Relaxed structures: CuInCrS4

In CuInCrS4, one Cu atom in 4 was replaced by Fe or Ag. All runs used one cell of 28 atoms, in which the atoms and the lattice relaxed.

CuInCrS4 (Imma), spin-polarized, relaxed in r2SCAN:
{"group": "Imma", "cell": {"a": 7.105, "b": 7.285, "c": 10.267}, "sites": [["Cr", "4c", 0.25, 0.25, 0.25], ["Cu", "4e", 0, 0.25, 0.6271], ["In", "4a", 0, 0, 0], ["S", "8h", 0, 0.021, 0.2529], ["S", "8i", 0.2448, 0.25, 0.4844]]}

CuInCrS4 (Imma), spin-polarized, relaxed in r2SCAN+rVV10:
{"group": "Imma", "cell": {"a": 7.075, "b": 7.252, "c": 10.226}, "sites": [["Cr", "4c", 0.25, 0.25, 0.25], ["Cu", "4e", 0, 0.25, 0.6278], ["In", "4a", 0, 0, 0], ["S", "8h", 0, 0.0206, 0.2533], ["S", "8i", 0.2442, 0.25, 0.4847]]}

CuInCrS4 (Imma), spin-polarized, relaxed in HISS:
{"group": "Imma", "cell": {"a": 6.991, "b": 7.392, "c": 10.398}, "sites": [["Cr", "4c", 0.25, 0.25, 0.25], ["Cu", "4e", 0, 0.25, 0.623], ["In", "4a", 0, 0, 0], ["S", "8h", 0, 0.0224, 0.2451], ["S", "8i", 0.2434, 0.25, 0.482]]}

CuInCrS4 (Imma), spin-polarized, relaxed in HSE06:
{"group": "Imma", "cell": {"a": 7.008, "b": 7.411, "c": 10.413}, "sites": [["Cr", "4c", 0.25, 0.25, 0.25], ["Cu", "4e", 0, 0.25, 0.6243], ["In", "4a", 0, 0, 0], ["S", "8h", 0, 0.0229, 0.2467], ["S", "8i", 0.2428, 0.25, 0.4812]]}

Fe substituting for Cu in CuInCrS4 (Imma), 1 in 4, spin-polarized, relaxed in r2SCAN:
28
Lattice="-7.144 0 0 0 -7.2889 0 0 0 10.3015" pbc="T T T"
S -5.317 -1.822 0.16
S -1.827 -1.822 0.16
Fe -3.572 -5.467 1.3
S -3.572 -3.519 2.545
S -3.572 -0.126 2.545
S 0 -3.494 2.587
Cr -5.399 -1.822 2.575
Cr -1.745 -1.822 2.575
S 0 -0.15 2.587
Cu 0 -5.467 3.864
S -5.389 -1.822 4.973
S -1.755 -1.822 4.973
In -3.572 -3.632 5.202
In -3.572 -0.012 5.202
S -5.381 -5.467 5.302
S -1.763 -5.467 5.302
Cu 0 -1.822 6.446
S 0 -7.13 7.712
Cr -5.356 -5.467 7.682
Cr -1.788 -5.467 7.682
S 0 -3.804 7.712
S -3.572 -7.132 7.768
S -3.572 -3.801 7.768
Cu -3.572 -1.822 8.992
S -5.321 -5.467 10.171
S -1.823 -5.467 10.171
In 0 -3.598 10.284
In 0 -0.046 10.284

Fe substituting for Cu in CuInCrS4 (Imma), 1 in 4, spin-polarized, relaxed in PBEsol:
28
Lattice="-7.047 0 0 0 -7.1622 0 0 0 10.2001" pbc="T T T"
S -5.223 -1.791 0.195
S -1.824 -1.791 0.195
Fe -3.524 -5.372 1.282
S -3.524 -3.451 2.498
S -3.524 -0.131 2.498
S 0 -3.433 2.586
Cr -5.326 -1.791 2.554
Cr -1.721 -1.791 2.554
S 0 -0.148 2.586
Cu 0 -5.372 3.814
S -5.345 -1.791 4.895
S -1.702 -1.791 4.895
In -3.524 -3.568 5.143
In -3.524 -0.014 5.143
S -5.336 -5.372 5.276
S -1.711 -5.372 5.276
Cu 0 -1.791 6.393
S 0 -6.999 7.619
Cr -5.283 -5.372 7.594
Cr -1.764 -5.372 7.594
S 0 -3.745 7.619
S -3.524 -7.003 7.712
S -3.524 -3.74 7.712
Cu -3.524 -1.791 8.914
S -5.203 -5.372 10.034
S -1.844 -5.372 10.034
In 0 -3.55 10.193
In 0 -0.031 10.193

Fe substituting for Cu in CuInCrS4 (Imma), 1 in 4, spin-polarized, relaxed in r2SCAN+rVV10:
28
Lattice="-7.116 0 0 0 -7.2578 0 0 0 10.2589" pbc="T T T"
S -5.291 -1.814 0.157
S -1.825 -1.814 0.157
Fe -3.558 -5.443 1.299
S -3.558 -3.503 2.534
S -3.558 -0.126 2.534
S 0 -3.484 2.579
Cr -5.378 -1.814 2.566
Cr -1.738 -1.814 2.566
S 0 -0.145 2.579
Cu 0 -5.443 3.835
S -5.372 -1.814 4.956
S -1.744 -1.814 4.956
In -3.558 -3.617 5.183
In -3.558 -0.012 5.183
S -5.365 -5.443 5.276
S -1.751 -5.443 5.276
Cu 0 -1.814 6.427
Cr -5.336 -5.443 7.648
Cr -1.78 -5.443 7.648
S -3.558 -7.104 7.742
S 0 -7.103 7.675
S -3.558 -3.783 7.742
S 0 -3.783 7.675
Cu -3.558 -1.814 8.949
S -5.298 -5.443 10.129
S -1.818 -5.443 10.129
In 0 -3.582 10.24
In 0 -0.047 10.24

Fe substituting for Cu in CuInCrS4 (Imma), 1 in 4, spin-polarized, relaxed in HISS:
28
Lattice="-7.0691 0 0 0 -7.3578 0 0 0 10.3497" pbc="T T T"
S -5.261 -1.839 0.166
S -1.808 -1.839 0.166
Fe -3.535 -5.518 1.332
S 0 -3.5 2.537
S 0 -0.179 2.537
S -3.535 -3.557 2.57
Cr -5.331 -1.839 2.572
Cr -1.738 -1.839 2.572
S -3.535 -0.122 2.57
Cu 0 -5.518 3.915
S -5.302 -1.839 4.968
S -1.767 -1.839 4.968
In -3.535 -3.658 5.239
In -3.535 -0.021 5.239
S -5.304 -5.518 5.341
S -1.765 -5.518 5.341
Cu 0 -1.839 6.446
Cr -5.304 -5.518 7.74
Cr -1.765 -5.518 7.74
S -3.535 -7.192 7.766
S 0 -7.181 7.793
S 0 -3.856 7.793
S -3.535 -3.845 7.766
Cu -3.535 -1.839 9.075
S -5.277 -5.518 10.225
S -1.792 -5.518 10.225
In 0 -3.65 10.323
In 0 -0.029 10.323

Fe substituting for Cu in CuInCrS4 (Imma), 1 in 4, spin-polarized, relaxed in HSE06:
28
Lattice="-7.0833 0 0 0 -7.3858 0 0 0 10.3696" pbc="T T T"
S -5.277 -1.846 0.17
S -1.807 -1.846 0.17
Fe -3.542 -5.539 1.327
S -3.542 -3.565 2.571
S 0 -3.517 2.566
Cr -5.348 -1.846 2.571
Cr -1.735 -1.846 2.571
S 0 -0.176 2.566
S -3.542 -0.128 2.571
Cu 0 -5.539 3.913
S -5.324 -1.846 4.972
S -1.76 -1.846 4.972
In -3.542 -3.684 5.25
In -3.542 -0.009 5.25
S -5.326 -5.539 5.359
S -1.757 -5.539 5.359
Cu 0 -1.846 6.45
Cr -5.309 -5.539 7.75
Cr -1.774 -5.539 7.75
S -3.542 -7.211 7.793
S 0 -7.204 7.797
S -3.542 -3.868 7.793
S 0 -3.874 7.797
Cu -3.542 -1.846 9.075
S -5.282 -5.539 10.24
S -1.801 -5.539 10.24
In 0 -3.655 10.35
In 0 -0.038 10.35

Ag substituting for Cu in CuInCrS4 (Imma), 1 in 4, spin-polarized, relaxed in r2SCAN:
28
Lattice="-7.122 0 0 0 -7.3639 0 0 0 10.3507" pbc="T T T"
S -5.303 -1.841 0.181
S -1.819 -1.841 0.181
Ag -3.561 -5.523 1.388
S 0 -3.537 2.601
Cr -5.364 -1.841 2.626
Cr -1.758 -1.841 2.626
S 0 -0.145 2.601
S -3.561 -3.419 2.655
S -3.561 -0.263 2.655
Cu 0 -5.523 3.849
S -5.39 -1.841 5.039
S -1.732 -1.841 5.039
In -3.561 -3.667 5.223
In -3.561 -0.015 5.223
S -5.366 -5.523 5.307
S -1.756 -5.523 5.307
Cu 0 -1.841 6.5
S 0 -7.213 7.692
Cr -5.36 -5.523 7.713
Cr -1.762 -5.523 7.713
S 0 -3.833 7.692
S -3.561 -7.201 7.794
S -3.561 -3.845 7.794
Cu -3.561 -1.841 9.051
S -5.385 -5.523 10.078
S -1.737 -5.523 10.078
In 0 -3.657 10.327
In 0 -0.025 10.327

Ag substituting for Cu in CuInCrS4 (Imma), 1 in 4, spin-polarized, relaxed in PBEsol:
28
Lattice="-7 0 0 0 -7.2381 0 0 0 10.2934" pbc="T T T"
S -5.191 -1.81 0.229
S -1.809 -1.81 0.229
Ag -3.5 -5.429 1.374
S 0 -3.489 2.607
S -3.5 -3.348 2.615
Cr -5.297 -1.81 2.613
Cr -1.703 -1.81 2.613
S -3.5 -0.271 2.615
S 0 -0.13 2.607
Cu 0 -5.429 3.844
S -5.326 -1.81 4.96
S -1.674 -1.81 4.96
In -3.5 -3.6 5.2
In -3.5 -0.019 5.2
S -5.299 -5.429 5.321
S -1.701 -5.429 5.321
Cu 0 -1.81 6.448
S 0 -7.091 7.633
S 0 -3.766 7.633
Cr -5.273 -5.429 7.665
Cr -1.727 -5.429 7.665
S -3.5 -7.077 7.775
S -3.5 -3.78 7.775
Cu -3.5 -1.81 9.014
S -5.263 -5.429 9.981
S -1.737 -5.429 9.981
In 0 -3.591 10.261
In 0 -0.028 10.261

Ag substituting for Cu in CuInCrS4 (Imma), 1 in 4, spin-polarized, relaxed in r2SCAN+rVV10:
28
Lattice="-7.089 0 0 0 -7.3319 0 0 0 10.3078" pbc="T T T"
S -5.273 -1.833 0.179
S -1.816 -1.833 0.179
Ag -3.545 -5.499 1.392
S 0 -3.527 2.593
S -3.545 -3.406 2.639
Cr -5.341 -1.833 2.613
Cr -1.748 -1.833 2.613
S -3.545 -0.26 2.639
S 0 -0.139 2.593
Cu 0 -5.499 3.824
S -5.37 -1.833 5.02
S -1.719 -1.833 5.02
In -3.545 -3.65 5.202
In -3.545 -0.016 5.202
S -5.345 -5.499 5.282
S -1.744 -5.499 5.282
Cu 0 -1.833 6.482
S 0 -7.185 7.658
Cr -5.334 -5.499 7.681
Cr -1.755 -5.499 7.681
S 0 -3.813 7.658
S -3.545 -7.174 7.767
S -3.545 -3.824 7.767
Cu -3.545 -1.833 9.003
S -5.353 -5.499 10.04
S -1.736 -5.499 10.04
In 0 -3.64 10.284
In 0 -0.026 10.284

Ag substituting for Cu in CuInCrS4 (Imma), 1 in 4, spin-polarized, relaxed in HISS:
28
Lattice="-7.0135 0 0 0 -7.4547 0 0 0 10.4583" pbc="T T T"
S -5.212 -1.864 0.2
S -1.801 -1.864 0.2
Ag -3.507 -5.591 1.413
S 0 -3.568 2.548
S 0 -0.16 2.548
Cr -5.277 -1.864 2.644
Cr -1.737 -1.864 2.644
S -3.507 -3.469 2.738
S -3.507 -0.259 2.738
Cu 0 -5.591 3.931
S -5.318 -1.864 5.061
S -1.696 -1.864 5.061
In -3.507 -3.713 5.266
In -3.507 -0.014 5.266
S -5.295 -5.591 5.388
S -1.719 -5.591 5.388
Cu 0 -1.864 6.518
S -3.507 -7.278 7.801
Cr -5.276 -5.591 7.807
Cr -1.737 -5.591 7.807
S -3.507 -3.904 7.801
S 0 -7.295 7.851
S 0 -3.887 7.851
Cu -3.507 -1.864 9.188
S -5.294 -5.591 10.181
S -1.719 -5.591 10.181
In 0 -3.704 10.428
In 0 -0.024 10.428

Ag substituting for Cu in CuInCrS4 (Imma), 1 in 4, spin-polarized, relaxed in HSE06:
28
Lattice="-7.0385 0 0 0 -7.4656 0 0 0 10.4686" pbc="T T T"
S -5.228 -1.866 0.207
S -1.811 -1.866 0.207
Ag -3.519 -5.599 1.427
S 0 -3.568 2.565
Cr -5.298 -1.866 2.639
Cr -1.741 -1.866 2.639
S 0 -0.165 2.565
S -3.519 -3.468 2.724
S -3.519 -0.265 2.724
Cu 0 -5.599 3.923
S -5.339 -1.866 5.055
S -1.7 -1.866 5.055
In -3.519 -3.718 5.276
In -3.519 -0.015 5.276
S -5.315 -5.599 5.402
S -1.723 -5.599 5.402
Cu 0 -1.866 6.537
S -3.519 -7.282 7.83
S 0 -7.308 7.84
Cr -5.299 -5.599 7.819
Cr -1.74 -5.599 7.819
S -3.519 -3.917 7.83
S 0 -3.891 7.84
Cu -3.519 -1.866 9.183
S -5.314 -5.599 10.188
S -1.725 -5.599 10.188
In 0 -3.713 10.435
In 0 -0.02 10.435
